Relaxed structures: Si5C2Ge2Sn

The amount of B in Si5C2Ge2Sn was varied, by putting it in place of one C atom (site 1 of 2) in cells of 30 and 20 atoms. In each cell the atoms and the lattice relaxed.

Si5C2Ge2Sn (R3m), relaxed in PBEsol (VASP):
{"group": "R3m", "cell": {"a": 3.566, "c": 46.625}, "sites": [["C", "3a", 0, 0, 0.0053], ["C", "3a", 0, 0, 0.1297], ["Ge", "3a", 0, 0, 0.4002], ["Ge", "3a", 0, 0, 0.8582], ["Si", "3a", 0, 0, 0.0888], ["Si", "3a", 0, 0, 0.3493], ["Si", "3a", 0, 0, 0.5458], ["Si", "3a", 0, 0, 0.807], ["Si", "3a", 0, 0, 0.9649], ["Sn", "3a", 0, 0, 0.6008]]}

Si5C2Ge2Sn (R3m), relaxed in LDA (CP2K):
{"group": "R3m", "cell": {"a": 3.562, "c": 45.697}, "sites": [["C", "3a", 0, 0, 0.8703], ["C", "3a", 0, 0, 0.9956], ["Ge", "3a", 0, 0, 0.1409], ["Ge", "3a", 0, 0, 0.5994], ["Si", "3a", 0, 0, 0.0364], ["Si", "3a", 0, 0, 0.1926], ["Si", "3a", 0, 0, 0.4538], ["Si", "3a", 0, 0, 0.6508], ["Si", "3a", 0, 0, 0.9117], ["Sn", "3a", 0, 0, 0.3984]]}

B substituting for C (site 1 of 2) in Si5C2Ge2Sn (R3m), 16.7% B, relaxed in r2SCAN (VASP):
30
Lattice="-5.4329 -3.1416 0.0004 -5.4287 3.1343 0.0008 1.8113 -1.0458 -15.4851" pbc="T T T"
C -1.81 -1.051 -15.311
C -5.428 -1.048 -15.311
C -3.622 2.091 -15.285
Si -3.622 -2.075 -14.734
Si -5.447 1.032 -14.733
Si -1.791 1.034 -14.735
Ge -3.62 -2.081 -12.362
Ge -5.44 1.034 -12.362
Ge -1.794 1.036 -12.363
Si -5.431 -1.05 -11.36
Si -1.811 -1.048 -11.361
Si -3.618 2.089 -11.443
C -5.431 -1.05 -9.447
C -1.81 -1.048 -9.447
B -3.617 2.088 -9.447
Si -3.619 -0.053 -8.939
Si -7.197 0.019 -8.939
Si -0.042 0.024 -8.942
Ge -7.217 0.005 -6.529
Ge -3.617 -0.028 -6.53
Ge -0.017 0.01 -6.535
Si -3.622 -2.111 -5.599
Si -5.415 1.051 -5.599
Si -1.819 1.05 -5.6
Sn -3.63 -2.099 -3.032
Sn -1.809 1.045 -3.033
Sn -5.431 1.052 -3.032
Si -7.242 -0.006 -1.704
Si -3.62 -0.001 -1.705
Si 0.001 -0.001 -1.682

B substituting for C (site 1 of 2) in Si5C2Ge2Sn (R3m), 16.7% B, relaxed in PBEsol (VASP):
30
Lattice="-5.3772 -3.1044 0 -5.3773 3.1046 0 1.7924 -1.0348 -15.561" pbc="T T T"
C -5.376 -1.036 -15.363
C -1.791 -1.035 -15.363
C -3.583 2.069 -15.333
Si -3.585 -2.053 -14.834
Si -5.392 1.026 -14.834
Si -1.776 1.025 -14.832
Ge -3.584 -2.056 -12.456
Ge -5.389 1.027 -12.456
Ge -1.778 1.027 -12.456
Si -3.584 2.069 -11.472
Si -5.376 -1.035 -11.398
Si -1.792 -1.036 -11.398
C -5.377 -1.035 -9.486
C -1.792 -1.035 -9.486
B -3.584 2.069 -9.479
Si -3.585 -0.053 -8.993
Si -7.123 0.027 -8.993
Si -0.046 0.026 -8.996
Ge -7.148 0.013 -6.584
Ge -3.586 -0.025 -6.584
Ge -0.023 0.013 -6.589
Si -3.587 -2.088 -5.615
Si -5.363 1.046 -5.615
Si -1.807 1.043 -5.615
Sn -3.594 -2.081 -3.056
Sn -5.372 1.049 -3.056
Sn -1.794 1.036 -3.056
Si -7.165 0.004 -1.686
Si -3.586 -0.006 -1.686
Si -0.008 0.004 -1.658

B substituting for C (site 1 of 2) in Si5C2Ge2Sn (R3m), 16.7% B, relaxed in LDA (CP2K):
30
Lattice="-5.3462 -3.0834 -0.0002 -5.349 3.0882 -0.0003 1.7823 -1.029 -15.3374" pbc="T T T"
C -5.344 -1.025 -15.165
C -1.782 -1.031 -15.165
C -3.569 2.06 -15.139
Si -3.563 -2.039 -14.611
Si -5.362 1.022 -14.612
Si -1.767 1.02 -14.613
Ge -3.565 -2.043 -12.261
Ge -5.359 1.025 -12.261
Ge -1.773 1.024 -12.262
Si -3.565 2.058 -11.316
Si -5.347 -1.026 -11.247
Si -1.782 -1.028 -11.247
C -5.347 -1.026 -9.352
C -1.782 -1.028 -9.352
B -3.565 2.059 -9.341
Si -3.565 -0.053 -8.854
Si -7.083 0.03 -8.854
Si -0.047 0.027 -8.856
Ge -7.109 0.015 -6.468
Ge -3.565 -0.022 -6.468
Ge -0.022 0.013 -6.474
Si -3.566 -2.073 -5.536
Si -5.334 1.041 -5.536
Si -1.794 1.036 -5.534
Sn -3.571 -2.065 -3
Sn -5.343 1.042 -3
Sn -1.785 1.031 -2.998
Si -7.13 0.009 -1.692
Si -3.57 -0.002 -1.692
Si -0.007 0.004 -1.669

B substituting for C (site 1 of 2) in Si5C2Ge2Sn (R3m), 25% B, relaxed in r2SCAN (VASP):
20
Lattice="-3.6251 0 0 -1.8125 -3.1394 0 1.8125 -1.0465 31.1046" pbc="T T T"
C -1.813 -3.139 0.095
Si -1.813 -1.046 0.681
Ge -1.813 -1.046 3.055
Si -1.813 -3.139 4.117
B -1.813 -3.139 6.11
Si -3.625 -2.093 6.553
Ge -3.625 -2.093 9
Si -1.813 -1.046 9.965
Sn -1.813 -1.046 12.557
Si -3.625 -2.093 13.94
C 0 -2.093 15.821
Si -1.813 -3.139 16.37
Ge -1.813 -3.139 18.747
Si 0 -2.093 19.694
C 0 -2.093 21.604
Si -1.813 -1.046 22.126
Ge -1.813 -1.046 24.513
Si -1.813 -3.139 25.441
Sn -1.813 -3.139 28.003
Si -1.813 -1.046 29.326

B substituting for C (site 1 of 2) in Si5C2Ge2Sn (R3m), 25% B, relaxed in PBEsol (VASP):
20
Lattice="-3.5779 0 0 -1.7889 -3.0985 0 1.7889 -1.0328 31.3234" pbc="T T T"
C -1.789 -3.099 0.14
Si -1.789 -1.033 0.679
Ge -1.789 -1.033 3.055
Si -1.789 -3.099 4.172
B -1.789 -3.099 6.164
Si -3.578 -2.066 6.556
Ge -3.578 -2.066 9.016
Si -1.789 -1.033 10.056
Sn -1.789 -1.033 12.648
Si -3.578 -2.066 14.078
C 0 -2.066 15.962
Si -1.789 -3.099 16.472
Ge -1.789 -3.099 18.848
Si 0 -2.066 19.857
C 0 -2.066 21.765
Si -1.789 -1.033 22.258
Ge -1.789 -1.033 24.646
Si -1.789 -3.099 25.613
Sn -1.789 -3.099 28.172
Si -1.789 -1.033 29.587

B substituting for C (site 1 of 2) in Si5C2Ge2Sn (R3m), 25% B, relaxed in LDA (CP2K):
20
Lattice="-3.56 0 0 -1.78 -3.083 0 1.78 -1.0277 30.8441" pbc="T T T"
C -1.78 -3.083 0.1
Si -1.78 -1.028 0.661
Ge -1.78 -1.028 3.011
Si -1.78 -3.083 4.093
B -1.78 -3.083 6.064
Si -3.56 -2.055 6.475
Ge -3.56 -2.055 8.907
Si -1.78 -1.028 9.902
Sn -1.78 -1.028 12.467
Si -3.56 -2.055 13.833
C 0 -2.055 15.699
Si -1.78 -3.083 16.226
Ge -1.78 -3.083 18.578
Si 0 -2.055 19.539
C 0 -2.055 21.43
Si -1.78 -1.028 21.937
Ge -1.78 -1.028 24.3
Si -1.78 -3.083 25.234
Sn -1.78 -3.083 27.765
Si -1.78 -1.028 29.086
